Relaxed structures: TiSn3NbS10

One point defect at a time was put into TiSn3NbS10: S vacancy (site 7 of 10); Sn vacancy (site 1 of 3); Ti-on-Sn antisite (site 2 of 3). The perfect cell has 45 atoms. Its lattice was held, and the atoms relaxed.

TiSn3NbS10 (P3m1), relaxed in r2SCAN+D3(BJ):
{"group": "P3m1", "cell": {"a": 3.559, "c": 29.443}, "sites": [["Nb", "1a", 0, 0, 0.3955], ["S", "1b", "1/3", "2/3", 0.0573], ["S", "1b", "1/3", "2/3", 0.2492], ["S", "1b", "1/3", "2/3", 0.4445], ["S", "1b", "1/3", "2/3", 0.645], ["S", "1b", "1/3", "2/3", 0.8512], ["S", "1c", "2/3", "1/3", 0.1581], ["S", "1c", "2/3", "1/3", 0.3464], ["S", "1c", "2/3", "1/3", 0.5433], ["S", "1c", "2/3", "1/3", 0.7495], ["S", "1c", "2/3", "1/3", 0.9556], ["Sn", "1a", 0, 0, 0.0065], ["Sn", "1a", 0, 0, 0.5942], ["Sn", "1a", 0, 0, 0.8003], ["Ti", "1a", 0, 0, 0.2036]]}

TiSn3NbS10 (P3m1), relaxed in rVV10:
{"group": "P3m1", "cell": {"a": 3.621, "c": 29.228}, "sites": [["Nb", "1a", 0, 0, 0.6041], ["S", "1b", "1/3", "2/3", 0.1474], ["S", "1b", "1/3", "2/3", 0.3529], ["S", "1b", "1/3", "2/3", 0.5543], ["S", "1b", "1/3", "2/3", 0.7507], ["S", "1b", "1/3", "2/3", 0.9419], ["S", "1c", "2/3", "1/3", 0.0465], ["S", "1c", "2/3", "1/3", 0.252], ["S", "1c", "2/3", "1/3", 0.4576], ["S", "1c", "2/3", "1/3", 0.6538], ["S", "1c", "2/3", "1/3", 0.843], ["Sn", "1a", 0, 0, 0.1997], ["Sn", "1a", 0, 0, 0.4052], ["Sn", "1a", 0, 0, 0.9941], ["Ti", "1a", 0, 0, 0.797]]}

A neutral S vacancy (site 7 of 10) in TiSn3NbS10 (P3m1), 45-atom cell, relaxed in r2SCAN+D3(BJ):
{"group": "P31m", "cell": {"a": 6.164, "c": 29.443}, "sites": [["Nb", "3c", 0, 0.5989, 0.6022], ["S", "1a", 0, 0, 0.0444], ["S", "1a", 0, 0, 0.2504], ["S", "1a", 0, 0, 0.4561], ["S", "1a", 0, 0, 0.842], ["S", "2b", "1/3", "2/3", 0.0445], ["S", "2b", "1/3", "2/3", 0.2504], ["S", "2b", "1/3", "2/3", 0.4565], ["S", "2b", "1/3", "2/3", 0.6557], ["S", "2b", "1/3", "2/3", 0.8418], ["S", "3c", 0, 0.2948, 0.558], ["S", "3c", 0, 0.3323, 0.7505], ["S", "3c", 0, 0.3333, 0.1487], ["S", "3c", 0, 0.3333, 0.9428], ["S", "3c", 0, 0.3335, 0.3547], ["Sn", "3c", 0, 0.6663, 0.4054], ["Sn", "3c", 0, 0.6667, 0.9935], ["Sn", "3c", 0, 0.6667, 0.1995], ["Ti", "3c", 0, 0.667, 0.7965]]}

A neutral S vacancy (site 7 of 10) in TiSn3NbS10 (P3m1), 45-atom cell, relaxed in rVV10:
{"group": "P31m", "cell": {"a": 6.272, "c": 29.228}, "sites": [["Nb", "3c", 0, 0.5977, 0.602], ["S", "1a", 0, 0, 0.0463], ["S", "1a", 0, 0, 0.2518], ["S", "1a", 0, 0, 0.457], ["S", "1a", 0, 0, 0.843], ["S", "2b", "1/3", "2/3", 0.0463], ["S", "2b", "1/3", "2/3", 0.2518], ["S", "2b", "1/3", "2/3", 0.4575], ["S", "2b", "1/3", "2/3", 0.6565], ["S", "2b", "1/3", "2/3", 0.8427], ["S", "3c", 0, 0.2936, 0.5574], ["S", "3c", 0, 0.3319, 0.7504], ["S", "3c", 0, 0.3333, 0.1471], ["S", "3c", 0, 0.3334, 0.3526], ["S", "3c", 0, 0.3334, 0.9417], ["Sn", "3c", 0, 0.6661, 0.4048], ["Sn", "3c", 0, 0.6667, 0.1994], ["Sn", "3c", 0, 0.6667, 0.9939], ["Ti", "3c", 0, 0.6672, 0.797]]}

A neutral Sn vacancy (site 1 of 3) in TiSn3NbS10 (P3m1), 45-atom cell, relaxed in r2SCAN+D3(BJ):
{"group": "P31m", "cell": {"a": 6.164, "c": 29.443}, "sites": [["Nb", "1a", 0, 0, 0.606], ["Nb", "2b", "1/3", "2/3", 0.606], ["S", "3c", 0, 0.3333, 0.4567], ["S", "3c", 0, 0.3333, 0.2488], ["S", "3c", 0, 0.3334, 0.655], ["S", "3c", 0, 0.3344, 0.8441], ["S", "3c", 0, 0.3345, 0.0423], ["S", "3c", 0, 0.6667, 0.5569], ["S", "3c", 0, 0.6667, 0.3548], ["S", "3c", 0, 0.6674, 0.1469], ["S", "3c", 0, 0.6676, 0.7531], ["S", "3c", 0, 0.6772, 0.9412], ["Sn", "1a", 0, 0, 0.1977], ["Sn", "1a", 0, 0, 0.4055], ["Sn", "2b", "1/3", "2/3", 0.1975], ["Sn", "2b", "1/3", "2/3", 0.4055], ["Sn", "2b", "1/3", "2/3", 0.9909], ["Ti", "1a", 0, 0, 0.7996], ["Ti", "2b", "1/3", "2/3", 0.7989]]}

A neutral Sn vacancy (site 1 of 3) in TiSn3NbS10 (P3m1), 45-atom cell, relaxed in rVV10:
{"group": "P31m", "cell": {"a": 6.272, "c": 29.228}, "sites": [["Nb", "1a", 0, 0, 0.606], ["Nb", "2b", "1/3", "2/3", 0.606], ["S", "3c", 0, 0.3244, 0.0444], ["S", "3c", 0, 0.3333, 0.4569], ["S", "3c", 0, 0.3334, 0.6559], ["S", "3c", 0, 0.3334, 0.2481], ["S", "3c", 0, 0.3352, 0.8468], ["S", "3c", 0, 0.6661, 0.1431], ["S", "3c", 0, 0.6666, 0.352], ["S", "3c", 0, 0.6667, 0.5562], ["S", "3c", 0, 0.6679, 0.7545], ["S", "3c", 0, 0.681, 0.9422], ["Sn", "1a", 0, 0, 0.1954], ["Sn", "1a", 0, 0, 0.4042], ["Sn", "2b", "1/3", "2/3", 0.1954], ["Sn", "2b", "1/3", "2/3", 0.4042], ["Sn", "2b", "1/3", "2/3", 0.993], ["Ti", "1a", 0, 0, 0.8016], ["Ti", "2b", "1/3", "2/3", 0.8006]]}

A neutral Ti-on-Sn antisite (site 2 of 3) in TiSn3NbS10 (P3m1), 45-atom cell, relaxed in r2SCAN+D3(BJ):
{"group": "P31m", "cell": {"a": 6.164, "c": 29.443}, "sites": [["Nb", "1a", 0, 0, 0.6042], ["Nb", "2b", "1/3", "2/3", 0.6042], ["S", "3c", 0, 0.315, 0.2485], ["S", "3c", 0, 0.3331, 0.0459], ["S", "3c", 0, 0.3331, 0.4555], ["S", "3c", 0, 0.3333, 0.8425], ["S", "3c", 0, 0.3333, 0.6532], ["S", "3c", 0, 0.6663, 0.3538], ["S", "3c", 0, 0.6664, 0.9442], ["S", "3c", 0, 0.6667, 0.5551], ["S", "3c", 0, 0.6667, 0.7513], ["S", "3c", 0, 0.6724, 0.15], ["Sn", "1a", 0, 0, 0.4044], ["Sn", "1a", 0, 0, 0.995], ["Sn", "2b", "1/3", "2/3", 0.2021], ["Sn", "2b", "1/3", "2/3", 0.4046], ["Sn", "2b", "1/3", "2/3", 0.9952], ["Ti", "1a", 0, 0, 0.1932], ["Ti", "1a", 0, 0, 0.797], ["Ti", "2b", "1/3", "2/3", 0.797]]}

A neutral Ti-on-Sn antisite (site 2 of 3) in TiSn3NbS10 (P3m1), 45-atom cell, relaxed in rVV10:
{"group": "P31m", "cell": {"a": 6.272, "c": 29.228}, "sites": [["Nb", "1a", 0, 0, 0.6037], ["Nb", "2b", "1/3", "2/3", 0.6038], ["S", "3c", 0, 0.3095, 0.25], ["S", "3c", 0, 0.3328, 0.4563], ["S", "3c", 0, 0.3333, 0.048], ["S", "3c", 0, 0.3333, 0.6536], ["S", "3c", 0, 0.3334, 0.8434], ["S", "3c", 0, 0.6659, 0.3515], ["S", "3c", 0, 0.6666, 0.9433], ["S", "3c", 0, 0.6667, 0.5539], ["S", "3c", 0, 0.6667, 0.7511], ["S", "3c", 0, 0.6737, 0.1489], ["Sn", "1a", 0, 0, 0.4034], ["Sn", "1a", 0, 0, 0.9957], ["Sn", "2b", "1/3", "2/3", 0.2038], ["Sn", "2b", "1/3", "2/3", 0.4038], ["Sn", "2b", "1/3", "2/3", 0.9958], ["Ti", "1a", 0, 0, 0.1903], ["Ti", "1a", 0, 0, 0.7976], ["Ti", "2b", "1/3", "2/3", 0.7974]]}
